Relaxed structures: TaMo8

In TaMo8, one Mo atom in 24 (next to 6 Mo and 2 Ta) was replaced by W or Pb. All runs used one cell of 27 atoms, in which the atoms and the lattice relaxed.

TaMo8 (I4/mmm), relaxed in r2SCAN+SOC:
{"group": "I4/mmm", "cell": {"a": 9.5, "c": 3.167}, "sites": [["Mo", "8h", 0.169, 0.169, 0.5], ["Mo", "8i", 0, 0.3343, 0], ["Ta", "2a", 0, 0, 0]]}

W substituting for Mo (next to 6 Mo and 2 Ta) in TaMo8 (I4/mmm), 1 in 24, relaxed in r2SCAN:
{"group": "Fmm2", "cell": {"a": 9.502, "b": 13.433, "c": 13.442}, "sites": [["Mo", "4a", 0, 0, 0.3359], ["Mo", "8c", 0, 0.1671, 0.8339], ["Mo", "8c", 0, 0.1671, 0.4995], ["Mo", "8c", 0, 0.1688, 0.1665], ["Mo", "8d", 0.1669, 0, 0.8355], ["Mo", "8d", 0.1669, 0, 0.4977], ["Mo", "16e", 0.1665, 0.1673, 0.3338], ["Mo", "16e", 0.1666, 0.1691, 0.6667], ["Mo", "16e", 0.1667, 0.1672, 0.9995], ["Ta", "4a", 0, 0, 0.6665], ["Ta", "8d", 0.1669, 0, 0.1671], ["W", "4a", 0, 0, 0.9973]]}

W substituting for Mo (next to 6 Mo and 2 Ta) in TaMo8 (I4/mmm), 1 in 24, relaxed in PBEsol:
{"group": "Fmm2", "cell": {"a": 9.44, "b": 13.348, "c": 13.357}, "sites": [["Mo", "4a", 0, 0, 0.3358], ["Mo", "8c", 0, 0.1672, 0.4995], ["Mo", "8c", 0, 0.1672, 0.8339], ["Mo", "8c", 0, 0.1687, 0.1666], ["Mo", "8d", 0.1668, 0, 0.4978], ["Mo", "8d", 0.1669, 0, 0.8353], ["Mo", "16e", 0.1665, 0.1673, 0.3339], ["Mo", "16e", 0.1666, 0.169, 0.6667], ["Mo", "16e", 0.1668, 0.1673, 0.9994], ["Ta", "4a", 0, 0, 0.6665], ["Ta", "8d", 0.167, 0, 0.1671], ["W", "4a", 0, 0, 0.9974]]}

W substituting for Mo (next to 6 Mo and 2 Ta) in TaMo8 (I4/mmm), 1 in 24, relaxed in r2SCAN+SOC:
{"group": "Fmm2", "cell": {"a": 9.502, "b": 13.433, "c": 13.443}, "sites": [["Mo", "4a", 0, 0, 0.3359], ["Mo", "8c", 0, 0.1671, 0.8338], ["Mo", "8c", 0, 0.1671, 0.4996], ["Mo", "8c", 0, 0.1687, 0.1665], ["Mo", "8d", 0.1669, 0, 0.8354], ["Mo", "8d", 0.1669, 0, 0.4978], ["Mo", "16e", 0.1665, 0.1672, 0.3338], ["Mo", "16e", 0.1666, 0.1691, 0.6667], ["Mo", "16e", 0.1667, 0.1671, 0.9995], ["Ta", "4a", 0, 0, 0.6665], ["Ta", "8d", 0.1669, 0, 0.1671], ["W", "4a", 0, 0, 0.9973]]}

Pb substituting for Mo (next to 6 Mo and 2 Ta) in TaMo8 (I4/mmm), 1 in 24, relaxed in r2SCAN:
{"group": "Fmm2", "cell": {"a": 9.548, "b": 13.475, "c": 13.543}, "sites": [["Mo", "4a", 0, 0, 0.336], ["Mo", "8c", 0, 0.1664, 0.4996], ["Mo", "8c", 0, 0.1672, 0.8338], ["Mo", "8c", 0, 0.1699, 0.1673], ["Mo", "8d", 0.1658, 0, 0.4975], ["Mo", "8d", 0.1719, 0, 0.8312], ["Mo", "16e", 0.166, 0.1672, 0.3332], ["Mo", "16e", 0.1664, 0.1691, 0.6671], ["Mo", "16e", 0.1717, 0.1724, 0.9993], ["Pb", "4a", 0, 0, 0.9982], ["Ta", "4a", 0, 0, 0.6662], ["Ta", "8d", 0.1712, 0, 0.171]]}

Pb substituting for Mo (next to 6 Mo and 2 Ta) in TaMo8 (I4/mmm), 1 in 24, relaxed in PBEsol:
{"group": "Fmm2", "cell": {"a": 9.486, "b": 13.387, "c": 13.453}, "sites": [["Mo", "4a", 0, 0, 0.336], ["Mo", "8c", 0, 0.1666, 0.4996], ["Mo", "8c", 0, 0.1674, 0.8336], ["Mo", "8c", 0, 0.1699, 0.1675], ["Mo", "8d", 0.1654, 0, 0.4977], ["Mo", "8d", 0.172, 0, 0.8311], ["Mo", "16e", 0.1661, 0.1673, 0.3334], ["Mo", "16e", 0.1664, 0.169, 0.6671], ["Mo", "16e", 0.1716, 0.1723, 0.9993], ["Pb", "4a", 0, 0, 0.9979], ["Ta", "4a", 0, 0, 0.6662], ["Ta", "8d", 0.1709, 0, 0.1708]]}

Pb substituting for Mo (next to 6 Mo and 2 Ta) in TaMo8 (I4/mmm), 1 in 24, relaxed in r2SCAN+SOC:
{"group": "Fmm2", "cell": {"a": 9.547, "b": 13.475, "c": 13.542}, "sites": [["Mo", "4a", 0, 0, 0.336], ["Mo", "8c", 0, 0.1664, 0.4996], ["Mo", "8c", 0, 0.1672, 0.8338], ["Mo", "8c", 0, 0.1699, 0.1673], ["Mo", "8d", 0.1658, 0, 0.4975], ["Mo", "8d", 0.1718, 0, 0.8313], ["Mo", "16e", 0.166, 0.1672, 0.3332], ["Mo", "16e", 0.1664, 0.169, 0.6672], ["Mo", "16e", 0.1716, 0.1724, 0.9993], ["Pb", "4a", 0, 0, 0.9983], ["Ta", "4a", 0, 0, 0.6662], ["Ta", "8d", 0.1711, 0, 0.1708]]}
